Crystal record: PdAu2AgCu2Sn2 (Pm)

This crystal was modelled from Pd3AgCu2Sn2 (Pm; itself made from Cu3Sn by substitution) by replacing 66.7% of the Pd by Au in an ordered pattern.

Method
PBE: plane-wave DFT (GPAW), gave the structure
PET-OMAD-S: machine-learned potential, relaxed for itself

Computing times, on virtual CPUs of a shared server
Method | k-points | One run
PBE (GPAW) | 8×9×7 | 2.6 min on 8 CPUs
PET-OMAD-S | n/a | under 1 s on 1 CPU
One run is the wall time to compute the 8-atom cell from scratch, at fixed geometry with those k-points, plus any analysis of its bands, orbitals and charges, which differs between methods.

The density of states is a broadened average over interpolated bands, and can be 20% or more from the value at the Fermi level itself.

Structure
Monoclinic, Pm (No. 6), with a = 5.308 Å, b = 4.588 Å, c = 5.777 Å, β = 93.5°
Cu 1b (0.708, 1/2, 0.983), 1b (0.127, 1/2, 0.272)
Au 1a (0.849, 0, 0.236), 1b (0.176, 1/2, 0.777)
Pd 1a (0.324, 0, 0.496)
Ag 1a (0.835, 0, 0.738)
Sn 1b (0.630, 1/2, 0.479), 1a (0.351, 0, 0.019)

Stability
At 0 K, PET-OMAD-S finds no imaginary vibration in a supercell of 64 atoms. Its PBE energy of mixing from Pd3AgCu2Sn2 and Au3AgCu2Sn2 in the Pm structure is −7 meV/atom.

Properties
Property | Method and value
Formation energy (eV/atom) | PBE gives −0.118, PET-OMAD-S gives −0.137
Volume per atom (Å³) | PBE gives 17.55, PET-OMAD-S gives 16.49
Bulk modulus (GPa) | PET-OMAD-S gives 112
Density of states within 0.4 eV of E_F (states/eV per atom) | PBE gives 0.33

It has no band gap in PBE.